Cs3Ag2I (P4/mmm)

This crystal was modelled from Cs3Au2I (P4/mmm) by replacing Au by Ag.

The geometry is from HSE06 (our DFT code, 420 eV cutoff) under symmetry constraints. Values from r2SCAN (our DFT code) and the machine-learned potential SevenNet-l3i5 follow a separate relaxation.

Computing times, on virtual CPUs of a shared AMD EPYC server
Method | k-points | One run
HSE06 (our DFT code) | 6×6×2 | 50 s on 2 CPUs
r2SCAN (our DFT code) | 6×6×2 | 30 s on 1 CPU
SCAN (GPAW) | 6×6×2 | not given
TASK (VASP) | 6×6×2 | not given
SCAN0 (VASP) | 4×4×1 | not given
SevenNet-l3i5 | n/a | under 1 s on 1 CPU
One run is the wall time to compute the 6-atom cell from scratch, at fixed geometry with those k-points, plus any analysis of its bands, orbitals and charges, which differs between methods.

Spin-orbit coupling is left out of the properties listed below, though the crystal holds I. The formation energy's elemental references include the I2 molecule.

data_Cs3Ag2I
_symmetry_space_group_name_H-M 'P4/mmm'
_symmetry_Int_Tables_number 123
_cell_length_a 4.601
_cell_length_b 4.601
_cell_length_c 13.849
_cell_angle_alpha 90
_cell_angle_beta 90
_cell_angle_gamma 90
loop_
_atom_site_label
_atom_site_fract_x
_atom_site_fract_y
_atom_site_fract_z
I1 0.5 0.5 0.5
Cs1 0 0 0
Cs2 0 0 0.334
Ag1 0.5 0.5 0.1623

Property | Method and value
Band gap (eV) | HSE06 gives 0.47, r2SCAN gives 0.52
Formation energy (eV/atom) | HSE06 gives −0.509, r2SCAN gives −0.559, SevenNet-l3i5 gives −0.473
Volume per atom (Å³) | HSE06 gives 48.87, r2SCAN gives 45.95, SevenNet-l3i5 gives 47.01
Bulk modulus (GPa) | SevenNet-l3i5 gives 11
Harmonic-mean electron mass (m_e) | r2SCAN gives 0.357
Harmonic-mean hole mass (m_e) | r2SCAN gives 0.23

In HSE06 the gap is indirect. TASK in the program VASP disagrees on the band gap, giving 1.78 eV. SCAN0 typically makes a semiconductor's gap 0.7 eV too wide. The hybrid SCAN0 in the program VASP disagrees on the band gap, giving 1.34 eV.

At 0 K, HSE06 finds no imaginary vibration at the zone centre, though SevenNet-l3i5 finds a vibration that is very soft or unstable.